Relaxed structures: ZrCuGe2

In ZrCuGe2, one Ge atom in 16 (4-fold site) was replaced by Si or As. All runs used one cell of 32 atoms, in which the atoms and the lattice relaxed.

ZrCuGe2 (P4/nmm), relaxed in HSE06:
{"group": "P4/nmm", "origin": 2, "cell": {"a": 3.788, "c": 9.18}, "sites": [["Cu", "2a", 0.25, 0.75, 0], ["Ge", "2b", 0.25, 0.75, 0.5], ["Ge", "2c", 0.25, 0.25, 0.8254], ["Zr", "2c", 0.25, 0.25, 0.2629]]}

ZrCuGe2 (P4/nmm), relaxed in HSEsol:
{"group": "P4/nmm", "origin": 2, "cell": {"a": 3.755, "c": 9.091}, "sites": [["Cu", "2a", 0.25, 0.75, 0], ["Ge", "2b", 0.25, 0.75, 0.5], ["Ge", "2c", 0.25, 0.25, 0.8264], ["Zr", "2c", 0.25, 0.25, 0.2624]]}

Si substituting for Ge (4-fold site) in ZrCuGe2 (P4/nmm), 1 in 16, relaxed in r2SCAN:
{"group": "I4mm", "cell": {"a": 7.558, "c": 18.409}, "sites": [["Cu", "8d", 0, 0.2469, 0.4988], ["Cu", "8d", 0, 0.25, 0.9999], ["Ge", "2a", 0, 0, 0.9146], ["Ge", "4b", 0, 0.5, 0.415], ["Ge", "8c", 0.2497, 0.2497, 0.5849], ["Ge", "8d", 0, 0.2497, 0.2501], ["Ge", "8d", 0, 0.2502, 0.7503], ["Si", "2a", 0, 0, 0.418], ["Zr", "2a", 0, 0, 0.1311], ["Zr", "2a", 0, 0, 0.6315], ["Zr", "4b", 0, 0.5, 0.1312], ["Zr", "8c", 0.2483, 0.2483, 0.3691]]}

Si substituting for Ge (4-fold site) in ZrCuGe2 (P4/nmm), 1 in 16, relaxed in PBEsol:
{"group": "I4mm", "cell": {"a": 7.523, "c": 18.132}, "sites": [["Cu", "8d", 0, 0.2472, 0.499], ["Cu", "8d", 0, 0.25, 0.9999], ["Ge", "2a", 0, 0, 0.9128], ["Ge", "4b", 0, 0.5, 0.4133], ["Ge", "8c", 0.2498, 0.2498, 0.5866], ["Ge", "8d", 0, 0.2496, 0.2501], ["Ge", "8d", 0, 0.2503, 0.7502], ["Si", "2a", 0, 0, 0.4163], ["Zr", "2a", 0, 0, 0.1307], ["Zr", "2a", 0, 0, 0.631], ["Zr", "4b", 0, 0.5, 0.1308], ["Zr", "8c", 0.2483, 0.2483, 0.3695]]}

Si substituting for Ge (4-fold site) in ZrCuGe2 (P4/nmm), 1 in 16, relaxed in HSE06:
{"group": "I4mm", "cell": {"a": 7.565, "c": 18.346}, "sites": [["Cu", "8d", 0, 0.2471, 0.499], ["Cu", "8d", 0, 0.2501, 0.9999], ["Ge", "2a", 0, 0, 0.9124], ["Ge", "4b", 0, 0.5, 0.4129], ["Ge", "8c", 0.2498, 0.2498, 0.587], ["Ge", "8d", 0, 0.2496, 0.2501], ["Ge", "8d", 0, 0.2503, 0.7503], ["Si", "2a", 0, 0, 0.4155], ["Zr", "2a", 0, 0, 0.1313], ["Zr", "2a", 0, 0, 0.6317], ["Zr", "4b", 0, 0.5, 0.1314], ["Zr", "8c", 0.2482, 0.2482, 0.3689]]}

Si substituting for Ge (4-fold site) in ZrCuGe2 (P4/nmm), 1 in 16, relaxed in HSEsol:
{"group": "I4mm", "cell": {"a": 7.501, "c": 18.166}, "sites": [["Cu", "8d", 0, 0.2472, 0.499], ["Cu", "8d", 0, 0.25, 0.9999], ["Ge", "2a", 0, 0, 0.9129], ["Ge", "4b", 0, 0.5, 0.4134], ["Ge", "8c", 0.2497, 0.2497, 0.5865], ["Ge", "8d", 0, 0.2497, 0.2501], ["Ge", "8d", 0, 0.2503, 0.7502], ["Si", "2a", 0, 0, 0.4159], ["Zr", "2a", 0, 0, 0.131], ["Zr", "2a", 0, 0, 0.6314], ["Zr", "4b", 0, 0.5, 0.1311], ["Zr", "8c", 0.2485, 0.2485, 0.3691]]}

As substituting for Ge (4-fold site) in ZrCuGe2 (P4/nmm), 1 in 16, relaxed in r2SCAN:
{"group": "I4mm", "cell": {"a": 7.546, "c": 18.53}, "sites": [["As", "2a", 0, 0, 0.415], ["Cu", "8d", 0, 0.2504, 0.9996], ["Cu", "8d", 0, 0.2506, 0.5009], ["Ge", "2a", 0, 0, 0.9152], ["Ge", "4b", 0, 0.5, 0.4146], ["Ge", "8c", 0.2495, 0.2495, 0.0857], ["Ge", "8d", 0, 0.25, 0.2493], ["Ge", "8d", 0, 0.25, 0.7502], ["Zr", "2a", 0, 0, 0.1307], ["Zr", "2a", 0, 0, 0.6327], ["Zr", "4b", 0, 0.5, 0.1313], ["Zr", "8c", 0.248, 0.248, 0.368]]}

As substituting for Ge (4-fold site) in ZrCuGe2 (P4/nmm), 1 in 16, relaxed in PBEsol:
{"group": "I4mm", "cell": {"a": 7.513, "c": 18.232}, "sites": [["As", "2a", 0, 0, 0.4134], ["Cu", "8d", 0, 0.2502, 0.9997], ["Cu", "8d", 0, 0.2502, 0.5008], ["Ge", "2a", 0, 0, 0.9133], ["Ge", "4b", 0, 0.5, 0.4131], ["Ge", "8c", 0.2496, 0.2496, 0.0874], ["Ge", "8d", 0, 0.25, 0.2492], ["Ge", "8d", 0, 0.2501, 0.7502], ["Zr", "2a", 0, 0, 0.1303], ["Zr", "2a", 0, 0, 0.6321], ["Zr", "4b", 0, 0.5, 0.1309], ["Zr", "8c", 0.2479, 0.2479, 0.3685]]}

As substituting for Ge (4-fold site) in ZrCuGe2 (P4/nmm), 1 in 16, relaxed in HSE06:
{"group": "I4mm", "cell": {"a": 7.549, "c": 18.477}, "sites": [["As", "2a", 0, 0, 0.4134], ["Cu", "8d", 0, 0.2502, 0.5009], ["Cu", "8d", 0, 0.2503, 0.9996], ["Ge", "2a", 0, 0, 0.913], ["Ge", "4b", 0, 0.5, 0.4125], ["Ge", "8c", 0.2495, 0.2495, 0.0879], ["Ge", "8d", 0, 0.25, 0.2492], ["Ge", "8d", 0, 0.2501, 0.7502], ["Zr", "2a", 0, 0, 0.1308], ["Zr", "2a", 0, 0, 0.6329], ["Zr", "4b", 0, 0.5, 0.1315], ["Zr", "8c", 0.2477, 0.2477, 0.3677]]}

As substituting for Ge (4-fold site) in ZrCuGe2 (P4/nmm), 1 in 16, relaxed in HSEsol:
{"group": "I4mm", "cell": {"a": 7.487, "c": 18.289}, "sites": [["As", "2a", 0, 0, 0.4137], ["Cu", "8d", 0, 0.2501, 0.5008], ["Cu", "8d", 0, 0.2503, 0.9996], ["Ge", "2a", 0, 0, 0.9135], ["Ge", "4b", 0, 0.5, 0.4131], ["Ge", "8c", 0.2495, 0.2495, 0.0874], ["Ge", "8d", 0, 0.25, 0.2492], ["Ge", "8d", 0, 0.2501, 0.7502], ["Zr", "2a", 0, 0, 0.1306], ["Zr", "2a", 0, 0, 0.6326], ["Zr", "4b", 0, 0.5, 0.1312], ["Zr", "8c", 0.2478, 0.2478, 0.368]]}
